Relaxed structures: In2BP2As

One point defect at a time was put into In2BP2As: As-on-B antisite; In-on-As antisite. The perfect cell has 30 atoms. Its lattice was held, and the atoms relaxed.

A neutral As-on-B antisite in In2BP2As (I-4m2), 30-atom cell, relaxed in r2SCAN (VASP):
{"group": "I-4", "cell": {"a": 8.531, "c": 17.465}, "sites": [["As", "2a", 0, 0, 0], ["As", "2c", 0, 0.5, 0.25], ["As", "8g", 0.0924, 0.1961, 0.7545], ["B", "8g", 0.0767, 0.7056, 0.499], ["In", "4e", 0, 0, 0.3471], ["In", "8g", 0.1058, 0.6951, 0.1525], ["In", "8g", 0.1091, 0.6926, 0.8468], ["P", "4f", 0, 0.5, 0.558], ["P", "8g", 0.1127, 0.1902, 0.4423], ["P", "8g", 0.1218, 0.2491, 0.066]]}

A neutral As-on-B antisite in In2BP2As (I-4m2), 30-atom cell, relaxed in PBEsol (VASP):
{"group": "I-4", "cell": {"a": 8.476, "c": 17.392}, "sites": [["As", "2a", 0, 0, 0], ["As", "2c", 0, 0.5, 0.25], ["As", "8g", 0.0952, 0.1991, 0.7535], ["B", "8g", 0.0675, 0.7074, 0.4994], ["In", "4e", 0, 0, 0.3471], ["In", "8g", 0.1019, 0.6981, 0.15], ["In", "8g", 0.1074, 0.6998, 0.8502], ["P", "4f", 0, 0.5, 0.5569], ["P", "8g", 0.1167, 0.1872, 0.443], ["P", "8g", 0.1214, 0.2511, 0.0594]]}

A neutral In-on-As antisite in In2BP2As (I-4m2), 30-atom cell, relaxed in r2SCAN (VASP):
{"group": "I-4", "cell": {"a": 8.531, "c": 17.465}, "sites": [["As", "8g", 0.1241, 0.1966, 0.2502], ["B", "2b", 0, 0, 0.5], ["B", "8g", 0.0981, 0.7066, 0.0013], ["In", "2d", 0, 0.5, 0.75], ["In", "4e", 0, 0, 0.1549], ["In", "8g", 0.0882, 0.7056, 0.3469], ["In", "8g", 0.0945, 0.6957, 0.6385], ["P", "4f", 0, 0.5, 0.0587], ["P", "8g", 0.1001, 0.1925, 0.9432], ["P", "8g", 0.1073, 0.1944, 0.5545]]}

A neutral In-on-As antisite in In2BP2As (I-4m2), 30-atom cell, relaxed in PBEsol (VASP):
{"group": "I-4", "cell": {"a": 8.476, "c": 17.392}, "sites": [["As", "8g", 0.1339, 0.1963, 0.2499], ["B", "2b", 0, 0, 0.5], ["B", "8g", 0.0982, 0.7082, 0.0013], ["In", "2d", 0, 0.5, 0.75], ["In", "4e", 0, 0, 0.1561], ["In", "8g", 0.0822, 0.7074, 0.3475], ["In", "8g", 0.0919, 0.6936, 0.6351], ["P", "4f", 0, 0.5, 0.0569], ["P", "8g", 0.097, 0.1911, 0.9443], ["P", "8g", 0.1106, 0.1939, 0.5521]]}
